Relaxed structures: CaSi

In CaSi, one Ca atom in 16 was replaced by Sc or Y. All runs used one cell of 32 atoms, in which the atoms and the lattice relaxed.

CaSi (Cmcm), relaxed in MS2 (VASP):
{"group": "Cmcm", "cell": {"a": 4.585, "b": 10.705, "c": 3.872}, "sites": [["Ca", "4c", 0, 0.1391, 0.25], ["Si", "4c", 0, 0.4311, 0.25]]}

Sc substituting for Ca in CaSi (Cmcm), 1 in 16, relaxed in PBEsol (Quantum ESPRESSO):
{"group": "Fmm2", "cell": {"a": 8.871, "b": 15.385, "c": 21.189}, "sites": [["Ca", "4a", 0, 0, 0.8833], ["Ca", "8b", 0.25, 0.25, 0.1324], ["Ca", "8c", 0, 0.1247, 0.7435], ["Ca", "8c", 0, 0.1266, 0.2429], ["Ca", "8c", 0, 0.2497, 0.383], ["Ca", "8d", 0.2491, 0, 0.6319], ["Ca", "16e", 0.25, 0.1243, 0.9919], ["Sc", "4a", 0, 0, 0.378], ["Si", "4a", 0, 0, 0.0289], ["Si", "4a", 0, 0, 0.5206], ["Si", "8b", 0.25, 0.25, 0.2798], ["Si", "8c", 0, 0.1232, 0.5946], ["Si", "8c", 0, 0.1255, 0.0977], ["Si", "8c", 0, 0.2495, 0.0276], ["Si", "8d", 0.2451, 0, 0.2789], ["Si", "16e", 0.2435, 0.1221, 0.3493]]}

Y substituting for Ca in CaSi (Cmcm), 1 in 16, relaxed in PBEsol (Quantum ESPRESSO):
{"group": "Fmm2", "cell": {"a": 8.91, "b": 15.425, "c": 21.262}, "sites": [["Ca", "4a", 0, 0, 0.7579], ["Ca", "8b", 0.25, 0.25, 0.0072], ["Ca", "8c", 0, 0.1252, 0.6183], ["Ca", "8c", 0, 0.1263, 0.1173], ["Ca", "8c", 0, 0.2492, 0.2574], ["Ca", "8d", 0.2493, 0, 0.5071], ["Ca", "16e", 0.2493, 0.1248, 0.8674], ["Si", "4a", 0, 0, 0.3985], ["Si", "4a", 0, 0, 0.9039], ["Si", "8b", 0.25, 0.25, 0.1536], ["Si", "8c", 0, 0.1239, 0.4707], ["Si", "8c", 0, 0.1253, 0.9726], ["Si", "8c", 0, 0.2499, 0.9028], ["Si", "8d", 0.2476, 0, 0.1534], ["Si", "16e", 0.2471, 0.1235, 0.2231], ["Y", "4a", 0, 0, 0.2565]]}

Y substituting for Ca in CaSi (Cmcm), 1 in 16, relaxed in MS2 (VASP):
{"group": "Fmm2", "cell": {"a": 9.108, "b": 15.46, "c": 21.415}, "sites": [["Ca", "4a", 0, 0, 0.7577], ["Ca", "8b", 0.25, 0.25, 0.0071], ["Ca", "8c", 0, 0.1252, 0.6181], ["Ca", "8c", 0, 0.126, 0.1176], ["Ca", "8c", 0, 0.2492, 0.2573], ["Ca", "8d", 0.2496, 0, 0.5071], ["Ca", "16e", 0.2493, 0.1248, 0.8676], ["Si", "4a", 0, 0, 0.3984], ["Si", "4a", 0, 0, 0.9044], ["Si", "8b", 0.25, 0.25, 0.1538], ["Si", "8c", 0, 0.1238, 0.4701], ["Si", "8c", 0, 0.1253, 0.9727], ["Si", "8c", 0, 0.2497, 0.903], ["Si", "8d", 0.2477, 0, 0.1537], ["Si", "16e", 0.2472, 0.1235, 0.2229], ["Y", "4a", 0, 0, 0.2567]]}
